Relaxed structures: In3Ga3As4Sb2

One point defect at a time was put into In3Ga3As4Sb2: In-on-Ga antisite (next to 3 As and 1 Sb); Ga-on-As antisite (site 4 of 4). The perfect cell has 24 atoms. Its lattice was held, and the atoms relaxed.

In3Ga3As4Sb2 (P1), relaxed in PBEsol (GPAW):
24
Lattice="-2.4675 -4.2664 6.958 2.4675 -4.2664 -6.958 8.6024 2.1332 6.946" pbc="T T T"
Sb 4.172 -4.266 -1.193
Ga 6.655 -4.266 -0.263
As 10.965 -2.133 0.067
In 2.365 -4.266 0.938
In 2.365 0 0.938
As 7.018 -2.133 1.078
Ga 9.354 -2.134 1.919
As 2.859 -6.399 2.371
As 2.859 -2.133 2.371
In 5.363 -6.4 3.183
In 5.363 -2.133 3.183
Sb -1.189 -6.4 3.389
Sb -1.189 -2.134 3.389
Ga 1.313 -6.399 4.269
Ga 1.313 -2.133 4.269
As 5.678 -4.266 4.703
As 5.678 0 4.703
In 8.147 -4.267 5.553
In 8.147 0 5.553
Sb 1.705 -4.266 5.765
Ga 4.188 -4.266 6.695
As 8.497 -2.133 7.025
As 4.551 -2.133 8.036
Ga 6.887 -2.134 8.877

A neutral In-on-Ga antisite (next to 3 As and 1 Sb) in In3Ga3As4Sb2 (P1), 24-atom cell, relaxed in PBEsol (GPAW):
24
Lattice="-2.4675 -4.2664 6.958 2.4675 -4.2664 -6.958 8.6024 2.1332 6.946" pbc="T T T"
Sb 4.052 -4.271 -1.237
In 6.647 -4.264 -0.255
As 10.967 -2.131 0.068
In 2.333 -4.267 0.949
In 2.365 -0.001 0.938
As 7.044 -2.049 1.136
Ga 9.381 -2.112 1.938
As 2.869 -6.4 2.366
As 2.856 -2.135 2.37
In 5.363 -6.397 3.185
In 5.359 -2.137 3.183
Sb -1.15 -6.387 3.396
Ga 1.285 -2.152 4.246
Ga 1.329 -6.379 4.261
As 5.755 -0.001 4.631
As 5.675 -4.267 4.704
In 8.145 -4.268 5.552
In 8.188 0 5.551
Sb 1.709 -4.261 5.769
Ga 4.187 -4.267 6.697
As 8.476 -2.136 7.027
As 4.559 -2.216 8.086
Ga 6.882 -2.152 8.884
Sb 7.39 -0.011 10.32

A neutral Ga-on-As antisite (site 4 of 4) in In3Ga3As4Sb2 (P1), 24-atom cell, relaxed in PBEsol (GPAW):
24
Lattice="-2.4675 -4.2664 6.958 2.4675 -4.2664 -6.958 8.6024 2.1332 6.946" pbc="T T T"
Sb 4.167 -4.274 -1.194
Ga 6.626 -4.264 -0.22
As 10.99 -2.107 0.089
In 2.336 -4.295 0.923
In 2.387 0.003 0.947
As 7.036 -2.121 1.065
Ga 9.365 -2.118 1.934
As 2.84 -2.162 2.343
As 2.881 -6.399 2.373
In 5.337 -2.089 3.144
In 5.381 -6.447 3.158
Sb -1.185 -6.395 3.421
Sb -1.202 -2.129 3.393
Ga 1.324 -6.4 4.267
Ga 1.306 -2.141 4.262
As 5.68 -4.264 4.659
Ga 5.682 -0.022 4.753
In 8.133 -4.258 5.563
In 8.11 0.036 5.578
Sb 1.713 -4.268 5.76
Ga 4.205 -4.271 6.666
As 8.482 -2.12 7.022
As 4.574 -2.151 8.02
Ga 6.897 -2.14 8.892
